Relaxed structures: Sc6IrO12

One point defect at a time was put into Sc6IrO12: O vacancy (3-fold site); H interstitial. The perfect cell has 38 atoms. Its lattice was held, and the atoms relaxed.

Sc6IrO12 (R-3), spin-polarized, relaxed in r2SCAN+rVV10:
{"group": "R-3", "cell": {"a": 9.21, "c": 8.7}, "sites": [["Ir", "3a", 0, 0, 0], ["O", "18f", 0.0256, 0.2177, 0.3952], ["O", "18f", 0.0289, 0.1891, 0.8816], ["Sc", "18f", 0.0349, 0.2504, 0.6401]]}

A neutral O vacancy (3-fold site) in Sc6IrO12 (R-3), 38-atom cell, spin-polarized, relaxed in HSE06:
37
Lattice="0 5.3265 5.8061 4.6129 2.6633 -5.8061 -4.6129 2.6633 -5.8061" pbc="T T T"
O 1.161 3.893 -8.162
O -1.876 5.114 -8.207
O 0.749 7.111 -8.155
O -0.804 3.399 -6.504
O 1.809 5.574 -6.281
O -1.087 6.783 -6.316
Sc 1.347 3.585 -6.054
Sc 0.81 7.442 -6.084
Sc -2.134 4.984 -6.006
Ir -4.561 2.692 -5.855
O -0.487 9.105 -4.922
O -2.94 2.987 -4.758
O 3.522 3.948 -4.84
O 0.911 3.895 -3.906
O -1.654 5.171 -3.895
O 0.375 6.972 -3.524
O -2.588 8.134 -3.484
O -1.104 1.572 -3.383
Sc 0.893 1.866 -3.172
Sc -3.363 6.271 -3.195
Sc 2.461 7.723 -3.029
Ir 0.04 5.247 -2.942
Sc -0.759 8.815 -2.801
Sc -2.471 3.016 -2.662
Sc 3.319 4.353 -2.716
O 1.712 5.429 -1.94
O -0.722 3.951 -1.803
O 0.635 1.503 -1.067
O -3.317 6.736 -1.06
O 2.974 7.753 -1.036
Sc 2.16 5.547 0.136
Sc -0.903 3.336 0.268
Sc -1.415 7.073 0.383
O 1.093 3.756 0.485
O 0.751 6.991 0.517
O -1.985 5.134 0.658
O -0.781 3.6 2.352

A neutral O vacancy (3-fold site) in Sc6IrO12 (R-3), 38-atom cell, spin-polarized, relaxed in PBEsol:
37
Lattice="0 5.3109 5.785 4.5993 2.6554 -5.785 -4.5993 2.6554 -5.785" pbc="T T T"
O -1.853 5.085 -8.161
O 1.156 3.861 -8.125
O 0.731 7.086 -8.124
O -0.791 3.397 -6.456
O 1.791 5.555 -6.262
O -1.107 6.767 -6.306
Sc 0.794 7.412 -6.051
Sc 1.359 3.568 -6.026
Sc -2.136 4.972 -5.997
Ir -4.546 2.678 -5.829
O -0.503 9.059 -4.891
O 3.499 3.93 -4.827
O -2.923 2.981 -4.731
O -1.663 5.168 -3.879
O 1.06 3.914 -3.83
O 0.383 6.963 -3.611
O -2.599 8.113 -3.451
Sc -3.376 6.252 -3.178
Sc 0.883 1.877 -3.138
Ir 0.034 5.245 -2.96
Sc 2.429 7.669 -3.033
Sc -0.763 8.772 -2.773
Sc 3.267 4.348 -2.708
Sc -2.47 2.994 -2.641
O 1.699 5.498 -1.927
O -0.701 3.878 -1.831
O 0.634 1.535 -1.055
O -3.311 6.715 -1.057
O 2.973 7.725 -1.041
Sc -0.893 3.314 0.238
Sc 2.154 5.544 0.152
Sc -1.399 7.04 0.383
O 1.089 3.766 0.481
O 0.753 6.995 0.542
O -1.963 5.106 0.631
O -0.786 3.576 2.326
O -1.108 6.856 2.413

A neutral O vacancy (3-fold site) in Sc6IrO12 (R-3), 38-atom cell, spin-polarized, relaxed in r2SCAN:
37
Lattice="0 5.3326 5.8145 4.6182 2.6663 -5.8145 -4.6182 2.6663 -5.8145" pbc="T T T"
O 1.161 3.884 -8.172
O -1.869 5.113 -8.21
O 0.738 7.112 -8.168
O -0.798 3.408 -6.499
O 1.802 5.577 -6.29
O -1.102 6.793 -6.33
Sc 1.361 3.586 -6.057
Sc 0.802 7.442 -6.081
Sc -2.143 4.99 -6.02
Ir -4.566 2.691 -5.861
O 3.513 3.948 -4.851
O -0.495 9.103 -4.923
O -2.936 2.996 -4.762
O 1.006 3.921 -3.87
O -1.664 5.182 -3.899
O 0.381 6.985 -3.601
O -2.6 8.143 -3.474
O -1.108 1.562 -3.387
Sc 0.888 1.874 -3.158
Sc -3.381 6.278 -3.193
Ir 0.035 5.264 -2.963
Sc 2.449 7.709 -3.041
Sc -0.762 8.817 -2.797
Sc -2.48 3.012 -2.663
Sc 3.296 4.362 -2.724
O 1.711 5.495 -1.941
O -0.715 3.922 -1.827
O 0.631 1.533 -1.06
O -3.316 6.739 -1.062
O 2.978 7.754 -1.042
Sc 2.163 5.564 0.143
Sc -0.896 3.332 0.248
Sc -1.41 7.073 0.383
O 1.093 3.775 0.484
O 0.756 7.014 0.536
O -1.975 5.132 0.645
O -0.785 3.597 2.346

A neutral O vacancy (3-fold site) in Sc6IrO12 (R-3), 38-atom cell, spin-polarized, relaxed in r2SCAN+rVV10:
37
Lattice="0 5.3175 5.8002 4.6051 2.6588 -5.8002 -4.6051 2.6588 -5.8002" pbc="T T T"
O 1.158 3.867 -8.153
O -1.863 5.094 -8.184
O 0.731 7.091 -8.147
O -0.792 3.402 -6.478
O 1.795 5.559 -6.276
O -1.104 6.774 -6.316
Sc 0.798 7.417 -6.059
Sc 1.361 3.574 -6.039
Sc -2.14 4.975 -6.004
Ir -4.552 2.681 -5.846
O -0.489 9.073 -4.907
O -2.925 2.997 -4.751
O 3.495 3.928 -4.84
O -1.664 5.168 -3.885
O 1.041 3.926 -3.848
O 0.382 6.965 -3.624
O -2.597 8.123 -3.462
O -1.108 1.552 -3.378
Sc -3.377 6.262 -3.182
Sc 0.88 1.877 -3.145
Ir 0.031 5.253 -2.959
Sc 2.437 7.677 -3.037
Sc -0.761 8.788 -2.787
Sc -2.475 3.002 -2.657
Sc 3.275 4.35 -2.717
O 1.701 5.502 -1.936
O -0.703 3.898 -1.83
O 0.617 1.541 -1.053
O -3.297 6.724 -1.059
O 2.97 7.718 -1.038
Sc 2.16 5.558 0.144
Sc -0.888 3.313 0.24
Sc -1.405 7.049 0.379
O 1.09 3.771 0.482
O 0.752 7 0.54
O -1.962 5.112 0.635
O -0.785 3.581 2.337

A neutral H interstitial in Sc6IrO12 (R-3), 38-atom cell, spin-polarized, relaxed in HSE06:
39
Lattice="0 5.3265 5.8061 4.6129 2.6633 -5.8061 -4.6129 2.6633 -5.8061" pbc="T T T"
O -1.707 5.132 -8.507
O 1.142 3.814 -8.157
O 0.763 7.09 -8.098
O -0.786 3.566 -6.415
O 1.885 5.543 -6.303
O -1.148 6.766 -6.333
Sc 1.292 3.635 -6.059
Sc 0.815 7.304 -5.975
Ir -4.571 2.699 -5.837
Sc -2.114 4.977 -5.818
O -2.984 2.865 -4.779
O 3.719 3.999 -4.773
O -0.67 9.201 -4.827
O 1.011 4.06 -3.91
O 0.555 6.936 -3.86
O -1.674 4.971 -3.827
H 3.153 2.455 -3.648
Sc 0.785 1.993 -3.123
Sc -3.269 6.261 -3.089
Sc 2.454 7.711 -3.116
Ir 0.031 5.292 -2.86
Sc -2.433 2.998 -2.663
Sc -0.719 8.449 -2.731
Sc 3.344 4.515 -2.619
O 1.709 5.655 -1.868
O -0.563 3.714 -1.847
O -1.008 6.53 -1.843
O 0.802 1.469 -1.054
O 3.083 7.94 -1.059
O -3.635 6.698 -1.002
Sc -0.834 3.367 0.233
Sc 2.112 5.548 0.237
Sc -1.304 7.036 0.234
O 0.8 7.085 0.547
O 1.135 3.755 0.578
O -1.908 5.125 0.559
O -1.114 6.872 2.344
O -0.728 3.637 2.382
O 1.921 5.513 2.38

A neutral H interstitial in Sc6IrO12 (R-3), 38-atom cell, spin-polarized, relaxed in PBEsol:
39
Lattice="0 5.3109 5.785 4.5993 2.6554 -5.785 -4.5993 2.6554 -5.785" pbc="T T T"
O -1.677 5.1 -8.471
O 1.139 3.816 -8.14
O 0.765 7.069 -8.087
O -0.767 3.564 -6.394
O 1.877 5.537 -6.294
O -1.146 6.746 -6.328
Sc 1.316 3.612 -6.025
Sc 0.81 7.304 -5.969
Ir -4.561 2.689 -5.811
Sc -2.126 4.956 -5.831
O -2.939 2.913 -4.758
O 3.655 4.003 -4.754
O -0.651 9.127 -4.791
O 1.028 4.014 -3.908
O -1.639 5.007 -3.838
O 0.551 6.893 -3.845
H 3.177 2.427 -3.654
Sc 0.798 1.989 -3.121
Sc -3.255 6.253 -3.072
Sc 2.459 7.715 -3.103
Ir 0.028 5.275 -2.847
Sc -2.438 2.973 -2.65
Sc -0.721 8.424 -2.707
Sc 3.332 4.486 -2.624
O -0.559 3.727 -1.837
O 1.664 5.58 -1.846
O -1.032 6.527 -1.823
O 0.777 1.508 -1.062
O -3.585 6.666 -0.997
O 3.019 7.85 -1.049
Sc -1.319 7.032 0.233
Sc -0.836 3.347 0.257
Sc 2.126 5.547 0.252
O 0.779 7.046 0.539
O 1.131 3.756 0.583
O -1.902 5.109 0.57
O -1.111 6.855 2.349
O -0.731 3.629 2.39
O 1.908 5.51 2.376

A neutral H interstitial in Sc6IrO12 (R-3), 38-atom cell, spin-polarized, relaxed in r2SCAN:
39
Lattice="0 5.3326 5.8145 4.6182 2.6663 -5.8145 -4.6182 2.6663 -5.8145" pbc="T T T"
O -1.699 5.132 -8.501
O 1.141 3.823 -8.173
O 0.764 7.096 -8.117
O -0.784 3.571 -6.423
O 1.884 5.552 -6.314
O -1.148 6.778 -6.349
Sc 1.302 3.635 -6.063
Sc 0.815 7.323 -5.988
Ir -4.577 2.699 -5.84
Sc -2.115 4.99 -5.846
O -2.981 2.876 -4.778
O 3.7 4.007 -4.773
O -0.661 9.187 -4.83
O 1.039 4.05 -3.915
O 0.554 6.945 -3.871
O -1.673 4.975 -3.847
H 3.149 2.469 -3.639
Sc 0.783 2 -3.126
Sc -3.261 6.27 -3.093
Sc 2.457 7.719 -3.118
Ir 0.032 5.297 -2.868
Sc -2.438 2.998 -2.665
Sc -0.722 8.459 -2.732
Sc 3.344 4.522 -2.629
O -0.559 3.71 -1.853
O 1.708 5.666 -1.87
O -1.033 6.54 -1.851
O 0.79 1.488 -1.055
O 3.067 7.924 -1.058
O -3.616 6.702 -1.005
Sc -0.832 3.364 0.236
Sc 2.118 5.564 0.238
Sc -1.314 7.044 0.23
O 0.792 7.087 0.543
O 1.139 3.767 0.576
O -1.905 5.127 0.559
O -0.722 3.646 2.39
O 1.916 5.529 2.388
O -1.116 6.874 2.352

A neutral H interstitial in Sc6IrO12 (R-3), 38-atom cell, spin-polarized, relaxed in r2SCAN+rVV10:
39
Lattice="0 5.3175 5.8002 4.6051 2.6588 -5.8002 -4.6051 2.6588 -5.8002" pbc="T T T"
O -1.691 5.114 -8.47
O 1.137 3.814 -8.154
O 0.76 7.075 -8.101
O -0.78 3.559 -6.407
O 1.879 5.538 -6.299
O -1.147 6.762 -6.336
Sc 1.304 3.624 -6.046
Sc 0.811 7.307 -5.975
Ir -4.565 2.689 -5.825
Sc -2.108 4.977 -5.84
O -2.974 2.872 -4.763
O 3.678 3.99 -4.76
O -0.653 9.153 -4.816
O 1.054 4.043 -3.902
O 0.546 6.926 -3.866
O -1.665 4.95 -3.841
H 3.14 2.466 -3.626
Sc 0.778 2 -3.115
Sc -3.245 6.251 -3.085
Sc 2.448 7.693 -3.11
Ir 0.033 5.282 -2.863
Sc -2.431 2.989 -2.658
Sc -0.722 8.434 -2.724
Sc 3.327 4.512 -2.625
O -0.546 3.692 -1.851
O 1.703 5.666 -1.866
O -1.043 6.516 -1.85
O 0.781 1.489 -1.05
O 3.056 7.891 -1.055
O -3.595 6.686 -1.002
Sc -0.827 3.35 0.235
Sc 2.114 5.554 0.238
Sc -1.315 7.023 0.229
O 0.786 7.069 0.543
O 1.138 3.759 0.574
O -1.898 5.109 0.556
O -1.115 6.851 2.347
O -0.716 3.638 2.384
O 1.907 5.517 2.385
